Relaxed structures: Pb6S2Se3Te

In Pb6S2Se3Te, one Pb atom in 12 (site 5 of 6) was replaced by Ge or Ag. All runs used one cell of 24 atoms, in which the atoms and the lattice relaxed.

Pb6S2Se3Te (Pm), relaxed in r2SCAN (VASP):
{"group": "Pm", "cell": {"a": 7.552, "b": 4.362, "c": 10.683, "beta": 90.04}, "sites": [["Pb", "1a", 0.3423, 0, 0.3507], ["Pb", "1a", 0.6677, 0, 0.6579], ["Pb", "1a", 0.9932, 0, 0.9889], ["Pb", "1b", 0.1668, 0.5, 0.6576], ["Pb", "1b", 0.5083, 0.5, 0.9956], ["Pb", "1b", 0.8252, 0.5, 0.345], ["S", "1a", 0.9992, 0, 0.5016], ["S", "1b", 0.4993, 0.5, 0.5067], ["Se", "1a", 0.333, 0, 0.8304], ["Se", "1a", 0.666, 0, 0.1723], ["Se", "1b", 0.8328, 0.5, 0.8227], ["Te", "1b", 0.1662, 0.5, 0.1706]]}

Pb6S2Se3Te (Pm), relaxed in PBEsol (GPAW):
{"group": "Pm", "cell": {"a": 7.445, "b": 4.301, "c": 10.535, "beta": 90.04}, "sites": [["Pb", "1a", 0.341, 0, 0.3517], ["Pb", "1a", 0.6663, 0, 0.6581], ["Pb", "1a", 0.9913, 0, 0.9899], ["Pb", "1b", 0.1665, 0.5, 0.658], ["Pb", "1b", 0.5086, 0.5, 0.9959], ["Pb", "1b", 0.8251, 0.5, 0.3461], ["S", "1a", 0.0001, 0, 0.5004], ["S", "1b", 0.5002, 0.5, 0.5064], ["Se", "1a", 0.3335, 0, 0.8297], ["Se", "1a", 0.6666, 0, 0.1717], ["Se", "1b", 0.8337, 0.5, 0.8217], ["Te", "1b", 0.167, 0.5, 0.1703]]}

Ge substituting for Pb (site 5 of 6) in Pb6S2Se3Te (Pm), 1 in 12, relaxed in r2SCAN (VASP):
24
Lattice="-7.6111 -4.3365 -0.0408 7.6111 -4.3365 0.0408 0.0579 4.3365 10.6425" pbc="T T T"
Pb 0.076 -4.314 0.104
Pb -3.776 -2.168 0.115
Pb 0.076 -0.023 0.104
Pb 3.798 -2.168 0.174
Se -2.596 -4.383 1.773
Se 5.015 -4.29 1.814
Se 1.219 -6.505 1.874
Se 1.124 -2.168 2.019
Pb 2.644 -4.354 3.647
Pb -4.967 -4.319 3.606
Pb 6.383 -2.168 3.632
Ge -0.877 -2.168 3.793
S -0.099 -4.092 5.15
S 3.789 -2.168 5.246
S -0.099 -0.245 5.15
S -3.87 -2.168 5.287
Pb -2.509 -4.29 6.829
Pb -2.509 -0.046 6.829
Pb -6.11 -2.168 7.049
Pb 1.422 -2.168 7.02
Se -5.097 -0.014 8.746
Te -1.284 -2.168 8.838
Se 2.514 0.014 8.787
Te -1.299 2.168 8.801

Ge substituting for Pb (site 5 of 6) in Pb6S2Se3Te (Pm), 1 in 12, relaxed in PBEsol (GPAW):
24
Lattice="-7.4373 -4.2772 -0.022 7.4373 -4.2772 0.022 0.031 4.2772 10.4856" pbc="T T T"
Pb 0.066 -4.254 0.111
Pb -3.712 -2.139 0.102
Pb 0.066 -0.023 0.111
Pb 3.691 -2.139 0.181
Se 1.21 -6.416 1.842
Se -2.493 -4.275 1.784
Se 4.944 -4.279 1.806
Se 1.084 -2.139 1.978
Pb -4.897 -4.263 3.568
Pb 2.54 -4.291 3.59
Pb 6.222 -2.139 3.602
Ge -0.988 -2.139 3.725
S -0.095 -4.071 5.092
S -3.696 -2.139 5.139
S -0.095 -0.206 5.092
S 3.698 -2.139 5.161
Pb -2.493 -4.245 6.752
Pb -2.493 -0.032 6.752
Pb -6.003 -2.139 6.903
Pb 1.342 -2.139 6.897
Se -4.97 -0.026 8.63
Te -1.275 -2.139 8.716
Se 2.467 0.026 8.652
Te -1.247 2.139 8.651

Ag substituting for Pb (site 5 of 6) in Pb6S2Se3Te (Pm), 1 in 12, relaxed in r2SCAN (VASP):
24
Lattice="-7.4152 -4.3337 -0.0456 7.4152 -4.3337 0.0456 0.064 4.3337 10.6834" pbc="T T T"
Pb 0.059 -4.31 0.111
Pb 0.059 -0.024 0.111
Pb 3.599 -2.167 0.183
Se -2.473 -4.369 1.831
Se 1.276 -6.5 1.918
Se 4.942 -4.298 1.876
Se 0.992 -2.167 2.123
Ag -1.431 -2.167 3.417
Pb 6.189 -2.167 3.639
Pb 2.472 -4.316 3.651
Pb 2.472 -0.017 3.651
S -3.421 -2.167 5.099
S 3.739 -2.167 5.344
S 0.092 -4.406 5.414
S 0.092 0.073 5.414
Pb -2.42 -4.288 6.831
Pb -2.42 -0.046 6.831
Pb -6.05 -2.167 6.865
Pb 1.324 -2.167 7.007
Te -1.113 2.167 8.829
Te -1.242 -2.167 8.942
Se -4.874 0.042 8.875
Se 2.541 -0.042 8.921
Pb 3.713 -2.167 10.68

Ag substituting for Pb (site 5 of 6) in Pb6S2Se3Te (Pm), 1 in 12, relaxed in PBEsol (GPAW):
24
Lattice="-7.3092 -4.2596 -0.0383 7.3092 -4.2596 0.0383 0.0534 4.2596 10.5229" pbc="T T T"
Pb 0.065 -4.235 0.112
Pb 0.065 -0.025 0.112
Pb 3.536 -2.13 0.204
Se -2.42 -4.255 1.807
Se 4.889 -4.264 1.845
Se 1.255 -6.389 1.872
Se 0.953 -2.13 2.099
Ag -1.367 -2.13 3.451
Pb 2.442 -4.244 3.603
Pb 6.113 -2.13 3.609
Pb 2.442 -0.016 3.603
S -3.387 -2.13 5.009
S 3.675 -2.13 5.248
S 0.061 -4.3 5.285
S 0.061 0.04 5.285
Pb -2.415 -4.22 6.754
Pb -5.952 -2.13 6.758
Pb -2.415 -0.04 6.754
Pb 1.279 -2.13 6.898
Se -4.809 0.02 8.714
Te -1.106 2.13 8.67
Te -1.242 -2.13 8.808
Se 2.5 -0.02 8.752
Pb 3.674 -2.13 10.539
